Relaxed structures: Sc2HfIr2

A uniaxial stress strained Sc2HfIr2 along [11-20]. Positive strain is tensile. Indices refer to the conventional cell of the ordered crystal (P-3m1). The atoms and the rest of the lattice relaxed, so that the only stress is the imposed one.

Sc2HfIr2 (P-3m1), relaxed in vdW-DF3-opt2 (Quantum ESPRESSO):
{"group": "P-3m1", "cell": {"a": 4.459, "c": 5.661}, "sites": [["Hf", "1a", 0, 0, 0], ["Ir", "2d", "1/3", "2/3", 0.8382], ["Sc", "2d", "1/3", "2/3", 0.3459]]}

Sc2HfIr2 (P-3m1), relaxed in HSE12s (our DFT code):
{"group": "P-3m1", "cell": {"a": 4.462, "c": 5.708}, "sites": [["Hf", "1a", 0, 0, 0], ["Ir", "2d", "1/3", "2/3", 0.8429], ["Sc", "2d", "1/3", "2/3", 0.345]]}

Sc2HfIr2 (P-3m1), +0.75% uniaxial strain along [11-20], relaxed in r2SCAN (our DFT code):
{"group": "C2/m", "cell": {"a": 7.736, "b": 4.509, "c": 5.66, "beta": 90.15}, "sites": [["Hf", "2a", 0, 0, 0], ["Ir", "4i", 0.1663, 0.5, 0.8406], ["Sc", "4i", 0.1671, 0.5, 0.3451]]}

Sc2HfIr2 (P-3m1), +0.75% uniaxial strain along [11-20], relaxed in PBEsol (our DFT code):
{"group": "C2/m", "cell": {"a": 7.701, "b": 4.489, "c": 5.599, "beta": 90.14}, "sites": [["Hf", "2a", 0, 0, 0], ["Ir", "4i", 0.1663, 0.5, 0.8415], ["Sc", "4i", 0.1672, 0.5, 0.3458]]}

Sc2HfIr2 (P-3m1), +0.75% uniaxial strain along [11-20], relaxed in vdW-DF3-opt2 (Quantum ESPRESSO):
{"group": "C2/m", "cell": {"a": 7.708, "b": 4.492, "c": 5.643, "beta": 90.13}, "sites": [["Hf", "2a", 0, 0, 0], ["Ir", "4i", 0.1663, 0.5, 0.8386], ["Sc", "4i", 0.1672, 0.5, 0.3458]]}

Sc2HfIr2 (P-3m1), +0.75% uniaxial strain along [11-20], relaxed in HSE06 (our DFT code):
{"group": "C2/m", "cell": {"a": 7.709, "b": 4.496, "c": 5.696, "beta": 90.15}, "sites": [["Hf", "2a", 0, 0, 0], ["Ir", "4i", 0.1663, 0.5, 0.8426], ["Sc", "4i", 0.1671, 0.5, 0.3452]]}

Sc2HfIr2 (P-3m1), +0.75% uniaxial strain along [11-20], relaxed in HSE12s (our DFT code):
{"group": "C2/m", "cell": {"a": 7.708, "b": 4.495, "c": 5.69, "beta": 90.15}, "sites": [["Hf", "2a", 0, 0, 0], ["Ir", "4i", 0.1663, 0.5, 0.8432], ["Sc", "4i", 0.1671, 0.5, 0.345]]}

Sc2HfIr2 (P-3m1), +0.75% uniaxial strain along [11-20], relaxed in BLYP (SIESTA):
{"group": "C2/m", "cell": {"a": 7.818, "b": 4.554, "c": 5.785, "beta": 90.12}, "sites": [["Hf", "2a", 0, 0, 0], ["Ir", "4i", 0.1664, 0.5, 0.8337], ["Sc", "4i", 0.1671, 0.5, 0.3462]]}

Sc2HfIr2 (P-3m1), +1.5% uniaxial strain along [11-20], relaxed in r2SCAN (our DFT code):
{"group": "C2/m", "cell": {"a": 7.721, "b": 4.542, "c": 5.641, "beta": 90.3}, "sites": [["Hf", "2a", 0, 0, 0], ["Ir", "4i", 0.166, 0.5, 0.841], ["Sc", "4i", 0.1676, 0.5, 0.3451]]}

Sc2HfIr2 (P-3m1), +1.5% uniaxial strain along [11-20], relaxed in PBEsol (our DFT code):
{"group": "C2/m", "cell": {"a": 7.686, "b": 4.522, "c": 5.581, "beta": 90.28}, "sites": [["Hf", "2a", 0, 0, 0], ["Ir", "4i", 0.1659, 0.5, 0.8419], ["Sc", "4i", 0.1677, 0.5, 0.3457]]}

Sc2HfIr2 (P-3m1), +1.5% uniaxial strain along [11-20], relaxed in vdW-DF3-opt2 (Quantum ESPRESSO):
{"group": "C2/m", "cell": {"a": 7.693, "b": 4.526, "c": 5.624, "beta": 90.27}, "sites": [["Hf", "2a", 0, 0, 0], ["Ir", "4i", 0.166, 0.5, 0.839], ["Sc", "4i", 0.1677, 0.5, 0.3456]]}

Sc2HfIr2 (P-3m1), +1.5% uniaxial strain along [11-20], relaxed in HSE06 (our DFT code):
{"group": "C2/m", "cell": {"a": 7.693, "b": 4.529, "c": 5.677, "beta": 90.31}, "sites": [["Hf", "2a", 0, 0, 0], ["Ir", "4i", 0.166, 0.5, 0.8429], ["Sc", "4i", 0.1675, 0.5, 0.3452]]}

Sc2HfIr2 (P-3m1), +1.5% uniaxial strain along [11-20], relaxed in HSE12s (our DFT code):
{"group": "C2/m", "cell": {"a": 7.691, "b": 4.529, "c": 5.672, "beta": 90.32}, "sites": [["Hf", "2a", 0, 0, 0], ["Ir", "4i", 0.166, 0.5, 0.8435], ["Sc", "4i", 0.1675, 0.5, 0.345]]}

Sc2HfIr2 (P-3m1), +1.5% uniaxial strain along [11-20], relaxed in BLYP (SIESTA):
{"group": "C2/m", "cell": {"a": 7.803, "b": 4.588, "c": 5.765, "beta": 90.27}, "sites": [["Hf", "2a", 0, 0, 0], ["Ir", "4i", 0.1661, 0.5, 0.8342], ["Sc", "4i", 0.1676, 0.5, 0.346]]}

Sc2HfIr2 (P-3m1), +2.25% uniaxial strain along [11-20], relaxed in r2SCAN (our DFT code):
{"group": "C2/m", "cell": {"a": 7.707, "b": 4.576, "c": 5.623, "beta": 90.46}, "sites": [["Hf", "2a", 0, 0, 0], ["Ir", "4i", 0.1657, 0.5, 0.8413], ["Sc", "4i", 0.168, 0.5, 0.345]]}

Sc2HfIr2 (P-3m1), +2.25% uniaxial strain along [11-20], relaxed in PBEsol (our DFT code):
{"group": "C2/m", "cell": {"a": 7.671, "b": 4.556, "c": 5.564, "beta": 90.44}, "sites": [["Hf", "2a", 0, 0, 0], ["Ir", "4i", 0.1656, 0.5, 0.8423], ["Sc", "4i", 0.1682, 0.5, 0.3456]]}

Sc2HfIr2 (P-3m1), +2.25% uniaxial strain along [11-20], relaxed in vdW-DF3-opt2 (Quantum ESPRESSO):
{"group": "C2/m", "cell": {"a": 7.678, "b": 4.559, "c": 5.607, "beta": 90.42}, "sites": [["Hf", "2a", 0, 0, 0], ["Ir", "4i", 0.1657, 0.5, 0.8393], ["Sc", "4i", 0.1682, 0.5, 0.3455]]}

Sc2HfIr2 (P-3m1), +2.25% uniaxial strain along [11-20], relaxed in HSE06 (our DFT code):
{"group": "C2/m", "cell": {"a": 7.679, "b": 4.563, "c": 5.659, "beta": 90.49}, "sites": [["Hf", "2a", 0, 0, 0], ["Ir", "4i", 0.1657, 0.5, 0.8432], ["Sc", "4i", 0.1679, 0.5, 0.3451]]}

Sc2HfIr2 (P-3m1), +2.25% uniaxial strain along [11-20], relaxed in HSE12s (our DFT code):
{"group": "C2/m", "cell": {"a": 7.677, "b": 4.562, "c": 5.653, "beta": 90.5}, "sites": [["Hf", "2a", 0, 0, 0], ["Ir", "4i", 0.1657, 0.5, 0.8438], ["Sc", "4i", 0.1679, 0.5, 0.345]]}

Sc2HfIr2 (P-3m1), +2.25% uniaxial strain along [11-20], relaxed in BLYP (SIESTA):
{"group": "C2/m", "cell": {"a": 7.788, "b": 4.622, "c": 5.747, "beta": 90.43}, "sites": [["Hf", "2a", 0, 0, 0], ["Ir", "4i", 0.1658, 0.5, 0.8346], ["Sc", "4i", 0.168, 0.5, 0.3459]]}

Sc2HfIr2 (P-3m1), +2.25% uniaxial strain along [11-20], other dimensions held, relaxed in r2SCAN (our DFT code):
{"group": "C2/m", "cell": {"a": 7.751, "b": 4.576, "c": 5.68, "beta": 90.0}, "sites": [["Hf", "2a", 0, 0, 0], ["Ir", "4i", 0.1662, 0.5, 0.1585], ["Sc", "4i", 0.1675, 0.5, 0.6562]]}

Sc2HfIr2 (P-3m1), +2.25% uniaxial strain along [11-20], other dimensions held, relaxed in PBEsol (our DFT code):
{"group": "C2/m", "cell": {"a": 7.717, "b": 4.556, "c": 5.617, "beta": 90.0}, "sites": [["Hf", "2a", 0, 0, 0], ["Ir", "4i", 0.1661, 0.5, 0.1575], ["Sc", "4i", 0.1676, 0.5, 0.6555]]}

Sc2HfIr2 (P-3m1), +2.25% uniaxial strain along [11-20], other dimensions held, relaxed in vdW-DF3-opt2 (Quantum ESPRESSO):
{"group": "C2/m", "cell": {"a": 7.723, "b": 4.559, "c": 5.662, "beta": 90.0}, "sites": [["Hf", "2a", 0, 0, 0], ["Ir", "4i", 0.1661, 0.5, 0.1606], ["Sc", "4i", 0.1676, 0.5, 0.6555]]}

Sc2HfIr2 (P-3m1), +2.25% uniaxial strain along [11-20], other dimensions held, relaxed in HSE06 (our DFT code):
{"group": "C2/m", "cell": {"a": 7.729, "b": 4.563, "c": 5.715, "beta": 90.0}, "sites": [["Hf", "2a", 0, 0, 0], ["Ir", "4i", 0.1662, 0.5, 0.1565], ["Sc", "4i", 0.1674, 0.5, 0.6562]]}

Sc2HfIr2 (P-3m1), +2.25% uniaxial strain along [11-20], other dimensions held, relaxed in HSE12s (our DFT code):
{"group": "C2/m", "cell": {"a": 7.728, "b": 4.562, "c": 5.708, "beta": 90.0}, "sites": [["Hf", "2a", 0, 0, 0], ["Ir", "4i", 0.1662, 0.5, 0.1558], ["Sc", "4i", 0.1674, 0.5, 0.6564]]}

Sc2HfIr2 (P-3m1), +2.25% uniaxial strain along [11-20], other dimensions held, relaxed in BLYP (SIESTA):
{"group": "C2/m", "cell": {"a": 7.83, "b": 4.622, "c": 5.811, "beta": 90.0}, "sites": [["Hf", "2a", 0, 0, 0], ["Ir", "4i", 0.1661, 0.5, 0.1655], ["Sc", "4i", 0.1675, 0.5, 0.655]]}
